Relaxed structures: ScInSb2Te6

In ScInSb2Te6, every Te atom was replaced by S or Se. Each began in the structure of ScInSb2Te6, and the atoms and the lattice relaxed within its symmetry.

ScInSb2Te6 (R3m), relaxed in BEEF-vdW (VASP):
{"group": "R3m", "cell": {"a": 4.314, "c": 63.125}, "sites": [["In", "3a", 0, 0, 0.1987], ["Sb", "3a", 0, 0, 0.301], ["Sb", "3a", 0, 0, 0.699], ["Sc", "3a", 0, 0, 0.8021], ["Te", "3a", 0, 0, 0.1121], ["Te", "3a", 0, 0, 0.393], ["Te", "3a", 0, 0, 0.4982], ["Te", "3a", 0, 0, 0.6068], ["Te", "3a", 0, 0, 0.8893], ["Te", "3a", 0, 0, 0.9997]]}

ScInSb2S6 (R3m), relaxed in rVV10 (our DFT code):
{"group": "R3m", "cell": {"a": 3.884, "c": 54.766}, "sites": [["In", "3a", 0, 0, 0.1991], ["S", "3a", 0, 0, 0.1137], ["S", "3a", 0, 0, 0.3944], ["S", "3a", 0, 0, 0.4986], ["S", "3a", 0, 0, 0.6052], ["S", "3a", 0, 0, 0.8882], ["S", "3a", 0, 0, 0.9997], ["Sb", "3a", 0, 0, 0.299], ["Sb", "3a", 0, 0, 0.7008], ["Sc", "3a", 0, 0, 0.8013]]}

ScInSb2S6 (R3m), relaxed in BEEF-vdW (VASP):
{"group": "R3m", "cell": {"a": 3.876, "c": 57.913}, "sites": [["In", "3a", 0, 0, 0.803], ["S", "3a", 0, 0, 0.1152], ["S", "3a", 0, 0, 0.3906], ["S", "3a", 0, 0, 0.5014], ["S", "3a", 0, 0, 0.6091], ["S", "3a", 0, 0, 0.8837], ["S", "3a", 0, 0, 0.9999], ["Sb", "3a", 0, 0, 0.301], ["Sb", "3a", 0, 0, 0.6986], ["Sc", "3a", 0, 0, 0.1974]]}

ScInSb2Se6 (R3m), relaxed in rVV10 (our DFT code):
{"group": "R3m", "cell": {"a": 4.045, "c": 57.201}, "sites": [["In", "3a", 0, 0, 0.1995], ["Sb", "3a", 0, 0, 0.2992], ["Sb", "3a", 0, 0, 0.7005], ["Sc", "3a", 0, 0, 0.8014], ["Se", "3a", 0, 0, 0.1123], ["Se", "3a", 0, 0, 0.395], ["Se", "3a", 0, 0, 0.4985], ["Se", "3a", 0, 0, 0.6044], ["Se", "3a", 0, 0, 0.8898], ["Se", "3a", 0, 0, 0.9995]]}

ScInSb2Se6 (R3m), relaxed in BEEF-vdW (VASP):
{"group": "R3m", "cell": {"a": 4.037, "c": 60.922}, "sites": [["In", "3a", 0, 0, 0.8027], ["Sb", "3a", 0, 0, 0.3016], ["Sb", "3a", 0, 0, 0.6985], ["Sc", "3a", 0, 0, 0.1971], ["Se", "3a", 0, 0, 0.0002], ["Se", "3a", 0, 0, 0.114], ["Se", "3a", 0, 0, 0.3912], ["Se", "3a", 0, 0, 0.5013], ["Se", "3a", 0, 0, 0.609], ["Se", "3a", 0, 0, 0.8845]]}

ScInSb2Se6 (R3m), relaxed in LDA (CP2K):
{"group": "R3m", "cell": {"a": 3.925, "c": 55.506}, "sites": [["In", "3a", 0, 0, 0.1995], ["Sb", "3a", 0, 0, 0.2991], ["Sb", "3a", 0, 0, 0.7001], ["Sc", "3a", 0, 0, 0.8017], ["Se", "3a", 0, 0, 0.112], ["Se", "3a", 0, 0, 0.3952], ["Se", "3a", 0, 0, 0.4989], ["Se", "3a", 0, 0, 0.6038], ["Se", "3a", 0, 0, 0.8903], ["Se", "3a", 0, 0, 0.9994]]}
